Relaxed structures: Cr2B

The outermost plane of Cr on both faces of a (010) film of Cr2B was replaced by Mn, Fe or Mo. The film has 24 atoms in its cell. They relaxed, at the in-plane lattice that an earlier step gave it.

A (010) film of Cr2B, about 7 Å thick, relaxed in PBEsol:
24
Lattice="7.5176 0 0 -1.1576 4.0081 0 0 0 19.6855" pbc="T T F"
Cr 3.759 0 6.705
B 1.731 0.586 7.199
Cr 5.785 1.568 7.214
Cr 0.575 2.44 7.214
B 4.629 3.422 7.199
Cr 3.18 2.004 7.732
Cr 0 0 8.214
B 1.453 1.461 8.902
B 4.907 2.547 8.902
Cr 4.891 0.358 8.958
Cr 1.469 3.65 8.958
Cr -0.579 2.004 9.522
Cr 3.18 2.004 10.164
Cr 1.133 0.358 10.727
Cr 5.227 3.65 10.727
B 5.212 1.461 10.783
B 1.148 2.547 10.783
Cr 3.759 0 11.472
Cr -0.579 2.004 11.953
B 5.489 0.586 12.486
Cr 2.026 1.568 12.471
Cr 4.334 2.44 12.471
B 0.871 3.422 12.486
Cr 0 0 12.981

A (010) film of Cr2B, about 7 Å thick, with Mn for the outermost Cr, spin-polarized, relaxed in PBEsol (doubtful):
24
Lattice="7.5176 0 0 -1.1576 4.0081 0 0 0 19.2759" pbc="T T F"
Mn 3.759 0 6.438
B 1.743 0.586 7.004
Cr 5.778 1.585 7.018
Cr 0.582 2.423 7.018
B 4.617 3.422 7.004
Cr 3.18 2.004 7.549
Cr 0 0 7.99
B 1.462 1.449 8.697
B 4.898 2.559 8.697
Cr 4.894 0.37 8.756
Cr 1.466 3.638 8.756
Cr -0.579 2.004 9.301
Cr 3.18 2.004 9.975
Cr 1.135 0.37 10.52
Cr 5.225 3.638 10.52
B 5.221 1.449 10.579
B 1.139 2.559 10.579
Cr 3.759 0 11.286
Cr -0.579 2.004 11.727
B 5.502 0.586 12.272
Cr 2.019 1.585 12.258
Cr 4.341 2.423 12.258
B 0.858 3.422 12.272
Mn 0 0 12.838

A (010) film of Cr2B, about 7 Å thick, with Fe for the outermost Cr, spin-polarized, relaxed in PBEsol:
24
Lattice="7.5176 0 0 -1.1576 4.0081 0 0 0 19.2759" pbc="T T F"
Fe 3.759 0 6.533
B 1.76 0.582 6.994
Cr 5.764 1.589 7.014
Cr 0.596 2.419 7.014
B 4.6 3.426 6.994
Cr 3.18 2.004 7.561
Cr 0 0 7.982
B 1.459 1.443 8.699
B 4.901 2.565 8.699
Cr 4.892 0.379 8.755
Cr 1.468 3.629 8.755
Cr -0.579 2.004 9.298
Cr 3.18 2.004 9.978
Cr 1.134 0.379 10.521
Cr 5.226 3.629 10.521
B 5.218 1.443 10.577
B 1.143 2.565 10.577
Cr 3.759 0 11.294
Cr -0.579 2.004 11.715
B 5.519 0.582 12.282
Cr 2.005 1.589 12.262
Cr 4.355 2.419 12.262
B 0.841 3.426 12.282
Fe 0 0 12.743

A (010) film of Cr2B, about 7 Å thick, with Mo for the outermost Cr, spin-polarized, relaxed in PBEsol:
24
Lattice="7.5176 0 0 -1.1576 4.0081 0 0 0 19.2759" pbc="T T F"
Mo 3.759 0 6.28
B 1.716 0.585 7.022
Cr 5.801 1.581 7.006
Cr 0.559 2.427 7.006
B 4.644 3.423 7.022
Cr 3.18 2.004 7.516
Cr 0 0 8.021
B 1.461 1.462 8.697
B 4.899 2.546 8.697
Cr 4.887 0.358 8.761
Cr 1.473 3.65 8.761
Cr -0.579 2.004 9.314
Cr 3.18 2.004 9.962
Cr 1.129 0.358 10.515
Cr 5.231 3.65 10.515
B 5.22 1.462 10.579
B 1.14 2.546 10.579
Cr 3.759 0 11.255
Cr -0.579 2.004 11.76
B 5.475 0.585 12.254
Cr 2.042 1.581 12.27
Cr 4.318 2.427 12.27
B 0.885 3.423 12.254
Mo 0 0 12.996
